Relaxed structures: ScHfAu4Si2

Biaxial strain was applied to ScHfAu4Si2 in the (001) plane. Positive strain is tensile. Indices refer to the conventional cell of the ordered crystal (Amm2). The atoms and the rest of the lattice relaxed, so that the only stress is the imposed one.

ScHfAu4Si2 (Amm2), -0.8% biaxial strain in the (001) plane, relaxed in r2SCAN:
{"group": "Amm2", "cell": {"a": 6.929, "b": 3.995, "c": 9.993}, "sites": [["Au", "4c", 0.2062, 0, 0.6862], ["Au", "4c", 0.2941, 0, 0.4179], ["Hf", "2b", 0.5, 0, 0.119], ["Sc", "2a", 0, 0, 0.986], ["Si", "2a", 0, 0, 0.2686], ["Si", "2b", 0.5, 0, 0.8402]]}

ScHfAu4Si2 (Amm2), -0.8% biaxial strain in the (001) plane, relaxed in PBEsol:
{"group": "Amm2", "cell": {"a": 6.905, "b": 3.968, "c": 9.912}, "sites": [["Au", "4c", 0.2047, 0, 0.6866], ["Au", "4c", 0.2953, 0, 0.4183], ["Hf", "2b", 0.5, 0, 0.1181], ["Sc", "2a", 0, 0, 0.9863], ["Si", "2a", 0, 0, 0.2696], ["Si", "2b", 0.5, 0, 0.8383]]}

ScHfAu4Si2 (Amm2), -0.8% biaxial strain in the (001) plane, relaxed in HSE06:
{"group": "Amm2", "cell": {"a": 6.946, "b": 3.998, "c": 9.971}, "sites": [["Au", "4c", 0.205, 0, 0.6867], ["Au", "4c", 0.2949, 0, 0.4177], ["Hf", "2b", 0.5, 0, 0.12], ["Sc", "2a", 0, 0, 0.9849], ["Si", "2a", 0, 0, 0.2683], ["Si", "2b", 0.5, 0, 0.84]]}

ScHfAu4Si2 (Amm2), -1.6% biaxial strain in the (001) plane, relaxed in r2SCAN:
{"group": "Amm2", "cell": {"a": 6.873, "b": 3.963, "c": 10.078}, "sites": [["Au", "4c", 0.2064, 0, 0.6855], ["Au", "4c", 0.2936, 0, 0.4188], ["Hf", "2b", 0.5, 0, 0.1177], ["Sc", "2a", 0, 0, 0.9872], ["Si", "2a", 0, 0, 0.2693], ["Si", "2b", 0.5, 0, 0.8393]]}

ScHfAu4Si2 (Amm2), -1.6% biaxial strain in the (001) plane, relaxed in PBEsol:
{"group": "Amm2", "cell": {"a": 6.85, "b": 3.936, "c": 9.997}, "sites": [["Au", "4c", 0.2051, 0, 0.6859], ["Au", "4c", 0.2946, 0, 0.4191], ["Hf", "2b", 0.5, 0, 0.1168], ["Sc", "2a", 0, 0, 0.9874], ["Si", "2a", 0, 0, 0.2701], ["Si", "2b", 0.5, 0, 0.8376]]}

ScHfAu4Si2 (Amm2), -1.6% biaxial strain in the (001) plane, relaxed in HSE06:
{"group": "Amm2", "cell": {"a": 6.89, "b": 3.966, "c": 10.049}, "sites": [["Au", "4c", 0.2052, 0, 0.686], ["Au", "4c", 0.2944, 0, 0.4184], ["Hf", "2b", 0.5, 0, 0.119], ["Sc", "2a", 0, 0, 0.986], ["Si", "2a", 0, 0, 0.2689], ["Si", "2b", 0.5, 0, 0.8393]]}

ScHfAu4Si2 (Amm2), -2.4% biaxial strain in the (001) plane, relaxed in r2SCAN:
{"group": "Amm2", "cell": {"a": 6.817, "b": 3.93, "c": 10.175}, "sites": [["Au", "4c", 0.2067, 0, 0.6848], ["Au", "4c", 0.2931, 0, 0.4197], ["Hf", "2b", 0.5, 0, 0.1162], ["Sc", "2a", 0, 0, 0.9887], ["Si", "2a", 0, 0, 0.2702], ["Si", "2b", 0.5, 0, 0.8381]]}

ScHfAu4Si2 (Amm2), -2.4% biaxial strain in the (001) plane, relaxed in PBEsol:
{"group": "Amm2", "cell": {"a": 6.794, "b": 3.904, "c": 10.094}, "sites": [["Au", "4c", 0.2055, 0, 0.6852], ["Au", "4c", 0.294, 0, 0.42], ["Hf", "2b", 0.5, 0, 0.1153], ["Sc", "2a", 0, 0, 0.9888], ["Si", "2a", 0, 0, 0.2709], ["Si", "2b", 0.5, 0, 0.8367]]}

ScHfAu4Si2 (Amm2), -2.4% biaxial strain in the (001) plane, relaxed in HSE06:
{"group": "Amm2", "cell": {"a": 6.834, "b": 3.934, "c": 10.133}, "sites": [["Au", "4c", 0.2054, 0, 0.6853], ["Au", "4c", 0.2939, 0, 0.4192], ["Hf", "2b", 0.5, 0, 0.1177], ["Sc", "2a", 0, 0, 0.9873], ["Si", "2a", 0, 0, 0.2696], ["Si", "2b", 0.5, 0, 0.8384]]}

ScHfAu4Si2 (Amm2), -2.4% biaxial strain in the (001) plane, other dimensions held, relaxed in r2SCAN:
{"group": "Amm2", "cell": {"a": 6.817, "b": 3.93, "c": 9.915}, "sites": [["Au", "4c", 0.2055, 0, 0.6861], ["Au", "4c", 0.2939, 0, 0.4183], ["Hf", "2b", 0.5, 0, 0.1182], ["Sc", "2a", 0, 0, 0.9865], ["Si", "2a", 0, 0, 0.2688], ["Si", "2b", 0.5, 0, 0.8394]]}

ScHfAu4Si2 (Amm2), -2.4% biaxial strain in the (001) plane, other dimensions held, relaxed in PBEsol:
{"group": "Amm2", "cell": {"a": 6.794, "b": 3.904, "c": 9.833}, "sites": [["Au", "4c", 0.2043, 0, 0.6865], ["Au", "4c", 0.2949, 0, 0.4187], ["Hf", "2b", 0.5, 0, 0.1174], ["Sc", "2a", 0, 0, 0.9869], ["Si", "2a", 0, 0, 0.2697], ["Si", "2b", 0.5, 0, 0.8378]]}

ScHfAu4Si2 (Amm2), -2.4% biaxial strain in the (001) plane, other dimensions held, relaxed in HSE06:
{"group": "Amm2", "cell": {"a": 6.834, "b": 3.934, "c": 9.9}, "sites": [["Au", "4c", 0.2045, 0, 0.6865], ["Au", "4c", 0.2946, 0, 0.4181], ["Hf", "2b", 0.5, 0, 0.1192], ["Sc", "2a", 0, 0, 0.9857], ["Si", "2a", 0, 0, 0.2686], ["Si", "2b", 0.5, 0, 0.8393]]}
